Tetragonal Y3PdCd2 from first principles

Y3PdCd2 was derived from Y3PdZn2 (P4/mmm) by replacing Zn by Cd.

Structure relaxed by r2SCAN in the program VASP. Also run on that structure: WC (Quantum ESPRESSO). Relaxed separately: PBEsol (GPAW) and the machine-learned potential PET-OMat-S.

Computing times, on virtual CPUs of a shared Intel Xeon server
Method | k-points | One run
r2SCAN (VASP) | 11×11×4 | not given
PBEsol (GPAW) | 11×11×4 | 96 s on 4 CPUs
WC (Quantum ESPRESSO) | 11×11×4 | not given
MS2 (GPAW) | 11×11×4 | 2.4 min on 8 CPUs
MS-PBEl (VASP) | 11×11×4 | not given
PET-OMat-S | n/a | under 1 s on 1 CPU
One run is the wall time to compute the 6-atom cell from scratch, at fixed geometry with those k-points, plus any analysis of its bands, orbitals and charges, which differs between methods.

Optical values are for the mean permittivity over polarisations, from direct transitions, broadened by 0.1 eV or more, and lack excitons, local fields and phonons. They have a k-mesh of their own (18×18×6), which can leave them a few per cent off. Free electrons have Gaussian fillings of 0.2 eV here, and an assumed damping of 0.1 eV. In tests on known metals, the reflectance of orange or red light was typically 5 points off, but up to 30 in coloured ones such as copper and gold. In tests on known crystals, the index and extinction at 193 nm were typically 0.1 off, and at times 0.6. The density of states is a broadened average over interpolated bands, and can be 20% or more from the value at the Fermi level itself.

Tetragonal, P4/mmm (No. 123), with a = 3.629 Å, c = 11.125 Å
Cd 2h (1/2, 1/2, 0.1715)
Y 1a (0, 0, 0), 2g (0, 0, 0.3495)
Pd 1d (1/2, 1/2, 1/2)

Property | Method and value
Formation energy (eV/atom) | r2SCAN gives −0.578, PBEsol gives −0.543, PET-OMat-S gives −0.540
Volume per atom (Å³) | r2SCAN gives 24.42, PBEsol gives 23.44, PET-OMat-S gives 24.70
Reflectance at 589 nm (%) | r2SCAN gives 45.2, PBEsol gives 48.6
Refractive index at 589 nm | r2SCAN gives 2.29, PBEsol gives 2.19
Extinction coefficient at 193 nm | r2SCAN gives 2.03, PBEsol gives 2.04
Bulk modulus (GPa) | PET-OMat-S gives 65
Density of states at E_F (states/eV per atom) | r2SCAN gives 0.68, PBEsol gives 0.78, WC gives 0.79

It has no band gap in r2SCAN.

At 0 K, PET-OMat-S finds no imaginary vibration in a supercell of 24 atoms.